Tetragonal TlRbPb2I6 from first principles

TlRbPb2I6 was derived from CsKPb2I6 (P4/mmm; itself made from CsPbI3 by substitution) by replacing Cs by Tl, then replacing K by Rb.

Structure relaxed by PBEsol in our DFT code. Also run on that structure: the hybrid HSE06@PBE (GPAW). Relaxed separately: the machine-learned potential PET-MAD-S 1.6.

Computing times, on virtual CPUs of a shared Intel Xeon (Granite Rapids) server
Method | k-points | One run
PBEsol (our DFT code) | 4×4×2 | 83 s on 1 CPU
r2SCAN (our DFT code) | 4×4×2 | 69 s on 1 CPU
HSE06@PBE (GPAW) | 2×2×1 | not given
PET-MAD-S 1.6 | n/a | under 1 s on 1 CPU
One run is the wall time to compute the 10-atom cell from scratch, at fixed geometry with those k-points, plus any analysis of its bands, orbitals and charges, which differs between methods.

A machine-learned potential finds that this structure, once disturbed, distorts and gains at least 90 meV per atom. Spin-orbit coupling is left out of the properties listed below, though the crystal holds I, Pb and Tl. The formation energy's elemental references include the I2 molecule.

The crystal is tetragonal (P4/mmm). Its primitive cell in JSON:
{"lattice_angstrom": [[6.2031, 0.0, 0.0], [0.0, 6.2031, 0.0], [0.0, 0.0, 12.4772]], "species": ["Rb", "I", "I", "I", "I", "I", "I", "Tl", "Pb", "Pb"], "fractional": [[0.5, 0.5, 0.0], [0.0, 0.0, 0.0], [0.0, 0.5, 0.7245], [0.5, 0.0, 0.7245], [0.0, 0.0, 0.5], [0.0, 0.5, 0.2755], [0.5, 0.0, 0.2755], [0.5, 0.5, 0.5], [0.0, 0.0, 0.7471], [0.0, 0.0, 0.2529]]}

Property | Method and value
Band gap (eV) | PBEsol gives 1.31, HSE06@PBE gives 1.84
Formation energy (eV/atom) | PBEsol gives −0.857, PET-MAD-S 1.6 gives −1.003
Volume per atom (Å³) | PBEsol gives 48.01, PET-MAD-S 1.6 gives 49.78
Highest TO phonon at Γ (cm⁻¹) | PBEsol gives 123, PET-MAD-S 1.6 gives 127

In PBEsol the gap is direct; the valence edge is mainly I p and Pb s; the conduction edge is mainly Pb p.

At 0 K, PBEsol finds it unstable, with imaginary vibration at the zone centre (down to 39i cm⁻¹).